Relaxed structures: Ga5Al2SbAs6

A uniaxial stress strained Ga5Al2SbAs6 along [11-20]. Positive strain is tensile. Indices refer to the conventional cell of the ordered crystal (R3m). The atoms and the rest of the lattice relaxed, so that the only stress is the imposed one.

Ga5Al2SbAs6 (R3m), relaxed in PBEsol:
{"group": "R3m", "cell": {"a": 4.053, "c": 69.482}, "sites": [["Al", "3a", 0, 0, 0.4303], ["Al", "3a", 0, 0, 0.5707], ["As", "3a", 0, 0, 0.1083], ["As", "3a", 0, 0, 0.2487], ["As", "3a", 0, 0, 0.3949], ["As", "3a", 0, 0, 0.5353], ["As", "3a", 0, 0, 0.8218], ["As", "3a", 0, 0, 0.9622], ["Ga", "3a", 0, 0, 0.1437], ["Ga", "3a", 0, 0, 0.2841], ["Ga", "3a", 0, 0, 0.7167], ["Ga", "3a", 0, 0, 0.8571], ["Ga", "3a", 0, 0, 0.9973], ["Sb", "3a", 0, 0, 0.6788]]}

Ga5Al2SbAs6 (R3m), relaxed in HSE06:
{"group": "R3m", "cell": {"a": 4.062, "c": 69.782}, "sites": [["Al", "3a", 0, 0, 0.4293], ["Al", "3a", 0, 0, 0.5698], ["As", "3a", 0, 0, 0.0377], ["As", "3a", 0, 0, 0.1782], ["As", "3a", 0, 0, 0.4646], ["As", "3a", 0, 0, 0.6051], ["As", "3a", 0, 0, 0.7513], ["As", "3a", 0, 0, 0.8917], ["Ga", "3a", 0, 0, 0.0025], ["Ga", "3a", 0, 0, 0.1429], ["Ga", "3a", 0, 0, 0.2834], ["Ga", "3a", 0, 0, 0.7159], ["Ga", "3a", 0, 0, 0.8564], ["Sb", "3a", 0, 0, 0.3213]]}

Ga5Al2SbAs6 (R3m), +1% uniaxial strain along [11-20], relaxed in PBEsol:
{"group": "Cm", "cell": {"a": 6.995, "b": 4.094, "c": 23.255, "beta": 96.0}, "sites": [["Al", "2a", 0.0711, 0.5, 0.7121], ["Al", "2a", 0.4309, 0, 0.2911], ["As", "2a", 0.0348, 0.5, 0.6057], ["As", "2a", 0.1078, 0, 0.3249], ["As", "2a", 0.248, 0, 0.746], ["As", "2a", 0.3213, 0.5, 0.4654], ["As", "2a", 0.3946, 0, 0.1846], ["As", "2a", 0.4614, 0.5, 0.8866], ["Ga", "2a", 0.1442, 0, 0.4313], ["Ga", "2a", 0.2173, 0.5, 0.1503], ["Ga", "2a", 0.2843, 0, 0.8524], ["Ga", "2a", 0.3576, 0.5, 0.5714], ["Ga", "2a", 0.4988, 0.5, 0.992], ["Sb", "2a", 0.178, 0.5, 0.0362]]}

Ga5Al2SbAs6 (R3m), +1% uniaxial strain along [11-20], relaxed in r2SCAN:
{"group": "Cm", "cell": {"a": 7.009, "b": 4.099, "c": 23.283, "beta": 95.98}, "sites": [["Al", "2a", 0.0711, 0.5, 0.7122], ["Al", "2a", 0.4309, 0, 0.291], ["As", "2a", 0.0349, 0.5, 0.6059], ["As", "2a", 0.1078, 0, 0.3248], ["As", "2a", 0.2481, 0, 0.746], ["As", "2a", 0.3214, 0.5, 0.4654], ["As", "2a", 0.3947, 0, 0.1847], ["As", "2a", 0.4616, 0.5, 0.8868], ["Ga", "2a", 0.1441, 0, 0.4312], ["Ga", "2a", 0.2173, 0.5, 0.15], ["Ga", "2a", 0.2843, 0, 0.8525], ["Ga", "2a", 0.3576, 0.5, 0.5714], ["Ga", "2a", 0.4981, 0.5, 0.9923], ["Sb", "2a", 0.1782, 0.5, 0.0359]]}

Ga5Al2SbAs6 (R3m), +1% uniaxial strain along [11-20], relaxed in HSE06:
{"group": "Cm", "cell": {"a": 7.018, "b": 4.103, "c": 23.348, "beta": 95.97}, "sites": [["Al", "2a", 0.071, 0.5, 0.7122], ["Al", "2a", 0.4307, 0, 0.2908], ["As", "2a", 0.0349, 0.5, 0.6061], ["As", "2a", 0.1078, 0, 0.3247], ["As", "2a", 0.248, 0, 0.7461], ["As", "2a", 0.3213, 0.5, 0.4654], ["As", "2a", 0.3943, 0, 0.1847], ["As", "2a", 0.4615, 0.5, 0.8869], ["Ga", "2a", 0.144, 0, 0.431], ["Ga", "2a", 0.2169, 0.5, 0.1497], ["Ga", "2a", 0.2841, 0, 0.8525], ["Ga", "2a", 0.3574, 0.5, 0.5714], ["Ga", "2a", 0.4988, 0.5, 0.9925], ["Sb", "2a", 0.1793, 0.5, 0.0359]]}

Ga5Al2SbAs6 (R3m), +1% uniaxial strain along [11-20], relaxed in HISS+SOC:
{"group": "Cm", "cell": {"a": 6.971, "b": 4.075, "c": 23.204, "beta": 95.96}, "sites": [["Al", "2a", 0.0711, 0.5, 0.7123], ["Al", "2a", 0.4307, 0, 0.2908], ["As", "2a", 0.0349, 0.5, 0.6059], ["As", "2a", 0.1079, 0, 0.3249], ["As", "2a", 0.2482, 0, 0.7464], ["As", "2a", 0.3214, 0.5, 0.4654], ["As", "2a", 0.3943, 0, 0.1844], ["As", "2a", 0.4617, 0.5, 0.887], ["Ga", "2a", 0.144, 0, 0.4311], ["Ga", "2a", 0.2168, 0.5, 0.1496], ["Ga", "2a", 0.2842, 0, 0.8526], ["Ga", "2a", 0.3574, 0.5, 0.5713], ["Ga", "2a", 0.4984, 0.5, 0.9925], ["Sb", "2a", 0.1789, 0.5, 0.0358]]}

Ga5Al2SbAs6 (R3m), +2% uniaxial strain along [11-20], relaxed in PBEsol:
{"group": "Cm", "cell": {"a": 6.973, "b": 4.134, "c": 23.225, "beta": 96.23}, "sites": [["Al", "2a", 0.0686, 0.5, 0.7088], ["Al", "2a", 0.4285, 0, 0.2878], ["As", "2a", 0.0393, 0, 0.1135], ["As", "2a", 0.1057, 0.5, 0.8155], ["As", "2a", 0.1792, 0, 0.5347], ["As", "2a", 0.2526, 0.5, 0.2541], ["As", "2a", 0.3928, 0.5, 0.6753], ["As", "2a", 0.4656, 0, 0.3943], ["Ga", "2a", 0.0004, 0, 0.0079], ["Ga", "2a", 0.1419, 0, 0.4285], ["Ga", "2a", 0.2155, 0.5, 0.1475], ["Ga", "2a", 0.282, 0, 0.8496], ["Ga", "2a", 0.3554, 0.5, 0.5686], ["Sb", "2a", 0.3225, 0, 0.9639]]}

Ga5Al2SbAs6 (R3m), +2% uniaxial strain along [11-20], relaxed in r2SCAN:
{"group": "Cm", "cell": {"a": 6.988, "b": 4.139, "c": 23.257, "beta": 96.19}, "sites": [["Al", "2a", 0.0686, 0.5, 0.7089], ["Al", "2a", 0.4285, 0, 0.2877], ["As", "2a", 0.0391, 0, 0.1133], ["As", "2a", 0.1054, 0.5, 0.8154], ["As", "2a", 0.179, 0, 0.5346], ["As", "2a", 0.2525, 0.5, 0.2541], ["As", "2a", 0.3926, 0.5, 0.6754], ["As", "2a", 0.4654, 0, 0.3941], ["Ga", "2a", 0.0012, 0, 0.0076], ["Ga", "2a", 0.142, 0, 0.4285], ["Ga", "2a", 0.2156, 0.5, 0.1475], ["Ga", "2a", 0.2821, 0, 0.8499], ["Ga", "2a", 0.3555, 0.5, 0.5688], ["Sb", "2a", 0.3225, 0, 0.9642]]}

Ga5Al2SbAs6 (R3m), +2% uniaxial strain along [11-20], relaxed in HSE06:
{"group": "Cm", "cell": {"a": 6.999, "b": 4.143, "c": 23.315, "beta": 96.17}, "sites": [["Al", "2a", 0.0713, 0.5, 0.7124], ["Al", "2a", 0.4312, 0, 0.2908], ["As", "2a", 0.0343, 0.5, 0.6061], ["As", "2a", 0.1073, 0, 0.3245], ["As", "2a", 0.2473, 0, 0.746], ["As", "2a", 0.3208, 0.5, 0.4653], ["As", "2a", 0.394, 0, 0.1846], ["As", "2a", 0.4608, 0.5, 0.8869], ["Ga", "2a", 0.1443, 0, 0.431], ["Ga", "2a", 0.2173, 0.5, 0.1497], ["Ga", "2a", 0.2842, 0, 0.8526], ["Ga", "2a", 0.3578, 0.5, 0.5715], ["Ga", "2a", 0.5, 0.5, 0.9928], ["Sb", "2a", 0.1794, 0.5, 0.0357]]}

Ga5Al2SbAs6 (R3m), +2% uniaxial strain along [11-20], relaxed in HISS+SOC:
{"group": "Cm", "cell": {"a": 6.951, "b": 4.115, "c": 23.177, "beta": 96.18}, "sites": [["Al", "2a", 0.0714, 0.5, 0.7124], ["Al", "2a", 0.4312, 0, 0.2909], ["As", "2a", 0.0344, 0.5, 0.6059], ["As", "2a", 0.1073, 0, 0.3248], ["As", "2a", 0.2475, 0, 0.7463], ["As", "2a", 0.3209, 0.5, 0.4654], ["As", "2a", 0.3937, 0, 0.1843], ["As", "2a", 0.4608, 0.5, 0.8869], ["Ga", "2a", 0.0002, 0, 0.9927], ["Ga", "2a", 0.1443, 0, 0.4311], ["Ga", "2a", 0.217, 0.5, 0.1496], ["Ga", "2a", 0.2842, 0, 0.8527], ["Ga", "2a", 0.3577, 0.5, 0.5714], ["Sb", "2a", 0.1793, 0.5, 0.0357]]}

Ga5Al2SbAs6 (R3m), +3% uniaxial strain along [11-20], relaxed in PBEsol:
{"group": "Cm", "cell": {"a": 6.95, "b": 4.175, "c": 23.196, "beta": 96.47}, "sites": [["Al", "2a", 0.072, 0.5, 0.7122], ["Al", "2a", 0.432, 0, 0.2913], ["As", "2a", 0.034, 0.5, 0.6056], ["As", "2a", 0.1067, 0, 0.3246], ["As", "2a", 0.2468, 0, 0.7458], ["As", "2a", 0.3203, 0.5, 0.4652], ["As", "2a", 0.394, 0, 0.1844], ["As", "2a", 0.46, 0.5, 0.8864], ["Ga", "2a", 0.0005, 0, 0.9922], ["Ga", "2a", 0.1449, 0, 0.4315], ["Ga", "2a", 0.2186, 0.5, 0.1506], ["Ga", "2a", 0.2847, 0, 0.8525], ["Ga", "2a", 0.3585, 0.5, 0.5716], ["Sb", "2a", 0.1771, 0.5, 0.036]]}

Ga5Al2SbAs6 (R3m), +3% uniaxial strain along [11-20], relaxed in r2SCAN:
{"group": "Cm", "cell": {"a": 6.966, "b": 4.18, "c": 23.232, "beta": 96.42}, "sites": [["Al", "2a", 0.0719, 0.5, 0.7124], ["Al", "2a", 0.432, 0, 0.2912], ["As", "2a", 0.0342, 0.5, 0.6058], ["As", "2a", 0.107, 0, 0.3245], ["As", "2a", 0.2469, 0, 0.7458], ["As", "2a", 0.3206, 0.5, 0.4653], ["As", "2a", 0.3944, 0, 0.1845], ["As", "2a", 0.4603, 0.5, 0.8866], ["Ga", "2a", 0.1449, 0, 0.4313], ["Ga", "2a", 0.2185, 0.5, 0.1503], ["Ga", "2a", 0.2846, 0, 0.8526], ["Ga", "2a", 0.3584, 0.5, 0.5716], ["Ga", "2a", 0.4995, 0.5, 0.9925], ["Sb", "2a", 0.1769, 0.5, 0.0357]]}

Ga5Al2SbAs6 (R3m), +3% uniaxial strain along [11-20], relaxed in HSE06:
{"group": "Cm", "cell": {"a": 6.979, "b": 4.184, "c": 23.284, "beta": 96.39}, "sites": [["Al", "2a", 0.0682, 0.5, 0.7091], ["Al", "2a", 0.4284, 0, 0.2875], ["As", "2a", 0.0398, 0, 0.1131], ["As", "2a", 0.1061, 0.5, 0.8156], ["As", "2a", 0.1796, 0, 0.5347], ["As", "2a", 0.2533, 0.5, 0.2541], ["As", "2a", 0.3931, 0.5, 0.6756], ["As", "2a", 0.4661, 0, 0.394], ["Ga", "2a", 0.1419, 0, 0.4284], ["Ga", "2a", 0.2157, 0.5, 0.1473], ["Ga", "2a", 0.2821, 0, 0.8503], ["Ga", "2a", 0.3554, 0.5, 0.5689], ["Ga", "2a", 0.4993, 0.5, 0.0069], ["Sb", "2a", 0.3209, 0, 0.9645]]}

Ga5Al2SbAs6 (R3m), +3% uniaxial strain along [11-20], relaxed in HISS+SOC:
{"group": "Cm", "cell": {"a": 6.932, "b": 4.156, "c": 23.146, "beta": 96.39}, "sites": [["Al", "2a", 0.0717, 0.5, 0.7125], ["Al", "2a", 0.4316, 0, 0.2909], ["As", "2a", 0.0339, 0.5, 0.6058], ["As", "2a", 0.1068, 0, 0.3246], ["As", "2a", 0.2469, 0, 0.7462], ["As", "2a", 0.3204, 0.5, 0.4653], ["As", "2a", 0.3934, 0, 0.1842], ["As", "2a", 0.4602, 0.5, 0.8869], ["Ga", "2a", 0.0013, 0, 0.9929], ["Ga", "2a", 0.1446, 0, 0.4312], ["Ga", "2a", 0.2175, 0.5, 0.1496], ["Ga", "2a", 0.2843, 0, 0.8528], ["Ga", "2a", 0.358, 0.5, 0.5715], ["Sb", "2a", 0.1794, 0.5, 0.0355]]}

Ga5Al2SbAs6 (R3m), +3% uniaxial strain along [11-20], other dimensions held, relaxed in PBEsol:
{"group": "Cm", "cell": {"a": 7.02, "b": 4.175, "c": 23.278, "beta": 95.77}, "sites": [["Al", "2a", 0.0679, 0.5, 0.7088], ["Al", "2a", 0.4282, 0, 0.2877], ["As", "2a", 0.0398, 0, 0.1135], ["As", "2a", 0.1057, 0.5, 0.8156], ["As", "2a", 0.1793, 0, 0.5348], ["As", "2a", 0.253, 0.5, 0.2542], ["As", "2a", 0.3928, 0.5, 0.6754], ["As", "2a", 0.4661, 0, 0.3944], ["Ga", "2a", 0.0002, 0, 0.0077], ["Ga", "2a", 0.1418, 0, 0.4284], ["Ga", "2a", 0.2153, 0.5, 0.1475], ["Ga", "2a", 0.2813, 0, 0.8495], ["Ga", "2a", 0.3549, 0.5, 0.5686], ["Sb", "2a", 0.3236, 0, 0.9641]]}

Ga5Al2SbAs6 (R3m), +3% uniaxial strain along [11-20], other dimensions held, relaxed in r2SCAN:
{"group": "Cm", "cell": {"a": 7.029, "b": 4.18, "c": 23.311, "beta": 95.77}, "sites": [["Al", "2a", 0.0679, 0.5, 0.7088], ["Al", "2a", 0.4283, 0, 0.2876], ["As", "2a", 0.0395, 0, 0.1133], ["As", "2a", 0.1053, 0.5, 0.8154], ["As", "2a", 0.1791, 0, 0.5347], ["As", "2a", 0.253, 0.5, 0.2542], ["As", "2a", 0.3926, 0.5, 0.6755], ["As", "2a", 0.4658, 0, 0.3942], ["Ga", "2a", 0.001, 0, 0.0075], ["Ga", "2a", 0.1418, 0, 0.4284], ["Ga", "2a", 0.2155, 0.5, 0.1474], ["Ga", "2a", 0.2814, 0, 0.8498], ["Ga", "2a", 0.355, 0.5, 0.5687], ["Sb", "2a", 0.3237, 0, 0.9644]]}

Ga5Al2SbAs6 (R3m), +3% uniaxial strain along [11-20], other dimensions held, relaxed in HSE06:
{"group": "Cm", "cell": {"a": 7.036, "b": 4.184, "c": 23.38, "beta": 95.76}, "sites": [["Al", "2a", 0.0683, 0.5, 0.7092], ["Al", "2a", 0.4284, 0, 0.2875], ["As", "2a", 0.0395, 0, 0.113], ["As", "2a", 0.106, 0.5, 0.8155], ["As", "2a", 0.1794, 0, 0.5347], ["As", "2a", 0.2531, 0.5, 0.254], ["As", "2a", 0.3929, 0.5, 0.6756], ["As", "2a", 0.4661, 0, 0.3939], ["Ga", "2a", 0.1421, 0, 0.4284], ["Ga", "2a", 0.2156, 0.5, 0.1473], ["Ga", "2a", 0.282, 0, 0.8504], ["Ga", "2a", 0.3553, 0.5, 0.569], ["Ga", "2a", 0.4999, 0.5, 0.0069], ["Sb", "2a", 0.3214, 0, 0.9645]]}

Ga5Al2SbAs6 (R3m), +3% uniaxial strain along [11-20], other dimensions held, relaxed in HISS+SOC:
{"group": "Cm", "cell": {"a": 6.988, "b": 4.156, "c": 23.233, "beta": 95.75}, "sites": [["Al", "2a", 0.0684, 0.5, 0.7091], ["Al", "2a", 0.4284, 0, 0.2875], ["As", "2a", 0.0396, 0, 0.113], ["As", "2a", 0.1065, 0.5, 0.8158], ["As", "2a", 0.1794, 0, 0.5347], ["As", "2a", 0.2529, 0.5, 0.2537], ["As", "2a", 0.3929, 0.5, 0.6753], ["As", "2a", 0.4662, 0, 0.3941], ["Ga", "2a", 0.1422, 0, 0.4285], ["Ga", "2a", 0.2156, 0.5, 0.1472], ["Ga", "2a", 0.2825, 0, 0.8505], ["Ga", "2a", 0.3553, 0.5, 0.5689], ["Ga", "2a", 0.4992, 0.5, 0.0071], ["Sb", "2a", 0.321, 0, 0.9646]]}
